Relaxed structures: In4NAs2P

In In4NAs2P, every In atom was replaced by Al or Ga. Each began in the structure of In4NAs2P, and the atoms and the lattice relaxed within its symmetry.

In4NAs2P (P3m1), relaxed in SCAN+rVV10 (VASP):
{"group": "P3m1", "cell": {"a": 4.068, "c": 13.407}, "sites": [["As", "1a", 0, 0, 0.9319], ["As", "1c", "2/3", "1/3", 0.2029], ["In", "1a", 0, 0, 0.2807], ["In", "1a", 0, 0, 0.7356], ["In", "1c", "2/3", "1/3", 0.0086], ["In", "1c", "2/3", "1/3", 0.4793], ["N", "1a", 0, 0, 0.442], ["P", "1c", "2/3", "1/3", 0.6699]]}

In4NAs2P (P3m1), relaxed in HISS (our DFT code):
{"group": "P3m1", "cell": {"a": 4.055, "c": 13.346}, "sites": [["As", "1a", 0, 0, 0.9321], ["As", "1c", "2/3", "1/3", 0.2034], ["In", "1a", 0, 0, 0.281], ["In", "1a", 0, 0, 0.7356], ["In", "1c", "2/3", "1/3", 0.0083], ["In", "1c", "2/3", "1/3", 0.4794], ["N", "1a", 0, 0, 0.4413], ["P", "1c", "2/3", "1/3", 0.6699]]}

In4NAs2P (P3m1), relaxed in LDA (CP2K):
{"group": "P3m1", "cell": {"a": 4.041, "c": 13.353}, "sites": [["As", "1a", 0, 0, 0.9314], ["As", "1c", "2/3", "1/3", 0.203], ["In", "1a", 0, 0, 0.2816], ["In", "1a", 0, 0, 0.7353], ["In", "1c", "2/3", "1/3", 0.0085], ["In", "1c", "2/3", "1/3", 0.479], ["N", "1a", 0, 0, 0.4426], ["P", "1c", "2/3", "1/3", 0.6697]]}

Al4NAs2P (P3m1), unstable to distortion according to a learned potential, relaxed in SCAN+rVV10 (VASP):
{"group": "P3m1", "cell": {"a": 3.754, "c": 12.282}, "sites": [["Al", "1a", 0, 0, 0.2877], ["Al", "1a", 0, 0, 0.7332], ["Al", "1c", "2/3", "1/3", 0.0091], ["Al", "1c", "2/3", "1/3", 0.4743], ["As", "1a", 0, 0, 0.9324], ["As", "1c", "2/3", "1/3", 0.208], ["N", "1a", 0, 0, 0.4399], ["P", "1c", "2/3", "1/3", 0.6665]]}

Al4NAs2P (P3m1), unstable to distortion according to a learned potential, relaxed in HSE06 (our DFT code):
{"group": "P3m1", "cell": {"a": 3.763, "c": 12.316}, "sites": [["Al", "1a", 0, 0, 0.2877], ["Al", "1a", 0, 0, 0.7331], ["Al", "1c", "2/3", "1/3", 0.0094], ["Al", "1c", "2/3", "1/3", 0.4743], ["As", "1a", 0, 0, 0.9326], ["As", "1c", "2/3", "1/3", 0.2081], ["N", "1a", 0, 0, 0.4395], ["P", "1c", "2/3", "1/3", 0.6662]]}

Al4NAs2P (P3m1), unstable to distortion according to a learned potential, relaxed in HISS (our DFT code):
{"group": "P3m1", "cell": {"a": 3.746, "c": 12.275}, "sites": [["Al", "1a", 0, 0, 0.2874], ["Al", "1a", 0, 0, 0.7335], ["Al", "1c", "2/3", "1/3", 0.0094], ["Al", "1c", "2/3", "1/3", 0.4748], ["As", "1a", 0, 0, 0.9328], ["As", "1c", "2/3", "1/3", 0.208], ["N", "1a", 0, 0, 0.4388], ["P", "1c", "2/3", "1/3", 0.6663]]}

Al4NAs2P (P3m1), unstable to distortion according to a learned potential, relaxed in LDA (CP2K):
{"group": "P3m1", "cell": {"a": 3.731, "c": 12.22}, "sites": [["Al", "1a", 0, 0, 0.2875], ["Al", "1a", 0, 0, 0.7333], ["Al", "1c", "2/3", "1/3", 0.0095], ["Al", "1c", "2/3", "1/3", 0.4739], ["As", "1a", 0, 0, 0.9327], ["As", "1c", "2/3", "1/3", 0.2082], ["N", "1a", 0, 0, 0.4396], ["P", "1c", "2/3", "1/3", 0.6663]]}

Ga4NAs2P (P3m1), unstable to distortion according to a learned potential, relaxed in SCAN+rVV10 (VASP):
{"group": "P3m1", "cell": {"a": 3.767, "c": 12.394}, "sites": [["As", "1a", 0, 0, 0.9327], ["As", "1c", "2/3", "1/3", 0.2037], ["Ga", "1a", 0, 0, 0.2826], ["Ga", "1a", 0, 0, 0.7355], ["Ga", "1c", "2/3", "1/3", 0.0075], ["Ga", "1c", "2/3", "1/3", 0.479], ["N", "1a", 0, 0, 0.4399], ["P", "1c", "2/3", "1/3", 0.6701]]}

Ga4NAs2P (P3m1), unstable to distortion according to a learned potential, relaxed in HSE06 (our DFT code):
{"group": "P3m1", "cell": {"a": 3.783, "c": 12.424}, "sites": [["As", "1a", 0, 0, 0.9327], ["As", "1c", "2/3", "1/3", 0.2042], ["Ga", "1a", 0, 0, 0.2825], ["Ga", "1a", 0, 0, 0.7351], ["Ga", "1c", "2/3", "1/3", 0.0081], ["Ga", "1c", "2/3", "1/3", 0.479], ["N", "1a", 0, 0, 0.4393], ["P", "1c", "2/3", "1/3", 0.67]]}
